Relaxed structures: KBiSTe

In KBiSTe, every K atom was replaced by Na, Rb, Ag or Tl. Each began in the structure of KBiSTe, and the atoms and the lattice relaxed within its symmetry.

NaBiSTe (R3m), relaxed in HSE06 (our DFT code):
{"group": "R3m", "cell": {"a": 4.24, "c": 21.722}, "sites": [["Bi", "3a", 0, 0, 0.4793], ["Na", "3a", 0, 0, 0.0026], ["S", "3a", 0, 0, 0.7416], ["Te", "3a", 0, 0, 0.2316]]}

NaBiSTe (R3m), relaxed in LDA (CP2K):
{"group": "R3m", "cell": {"a": 4.198, "c": 21.09}, "sites": [["Bi", "3a", 0, 0, 0.5207], ["Na", "3a", 0, 0, 0.9978], ["S", "3a", 0, 0, 0.2606], ["Te", "3a", 0, 0, 0.7657]]}

RbBiSTe (R3m), relaxed in HSE06 (our DFT code):
{"group": "R3m", "cell": {"a": 4.355, "c": 24.496}, "sites": [["Bi", "3a", 0, 0, 0.5195], ["Rb", "3a", 0, 0, 0.0007], ["S", "3a", 0, 0, 0.2458], ["Te", "3a", 0, 0, 0.7787]]}

RbBiSTe (R3m), relaxed in LDA (CP2K):
{"group": "R3m", "cell": {"a": 4.295, "c": 23.838}, "sites": [["Bi", "3a", 0, 0, 0.4803], ["Rb", "3a", 0, 0, 0.9995], ["S", "3a", 0, 0, 0.752], ["Te", "3a", 0, 0, 0.2234]]}

AgBiSTe (R3m), relaxed in PBEsol (our DFT code):
{"group": "R3m", "cell": {"a": 4.171, "c": 19.521}, "sites": [["Ag", "3a", 0, 0, 0.9984], ["Bi", "3a", 0, 0, 0.5209], ["S", "3a", 0, 0, 0.2696], ["Te", "3a", 0, 0, 0.7559]]}

AgBiSTe (R3m), relaxed in LDA (CP2K):
{"group": "R3m", "cell": {"a": 4.154, "c": 19.402}, "sites": [["Ag", "3a", 0, 0, 0.0027], ["Bi", "3a", 0, 0, 0.4798], ["S", "3a", 0, 0, 0.7283], ["Te", "3a", 0, 0, 0.2443]]}

TlBiSTe (R3m), relaxed in HSE06 (our DFT code):
{"group": "R3m", "cell": {"a": 4.31, "c": 23.464}, "sites": [["Bi", "3a", 0, 0, 0.4805], ["S", "3a", 0, 0, 0.7482], ["Te", "3a", 0, 0, 0.2238], ["Tl", "3a", 0, 0, 0.0028]]}

TlBiSTe (R3m), relaxed in LDA (CP2K):
{"group": "R3m", "cell": {"a": 4.269, "c": 22.163}, "sites": [["Bi", "3a", 0, 0, 0.5193], ["S", "3a", 0, 0, 0.2556], ["Te", "3a", 0, 0, 0.7711], ["Tl", "3a", 0, 0, 0.9988]]}

TlBiSTe (R3m), held on the lattice of KBiSTe, relaxed in HSE06 (our DFT code):
{"group": "R3m", "cell": {"a": 4.323, "c": 23.628}, "sites": [["Bi", "3a", 0, 0, 0.5196], ["S", "3a", 0, 0, 0.2518], ["Te", "3a", 0, 0, 0.7771], ["Tl", "3a", 0, 0, 0.9963]]}

TlBiSTe (R3m), held on the lattice of KBiSTe, relaxed in LDA (CP2K):
{"group": "R3m", "cell": {"a": 4.265, "c": 22.911}, "sites": [["Bi", "3a", 0, 0, 0.5193], ["S", "3a", 0, 0, 0.255], ["Te", "3a", 0, 0, 0.7735], ["Tl", "3a", 0, 0, 0.997]]}
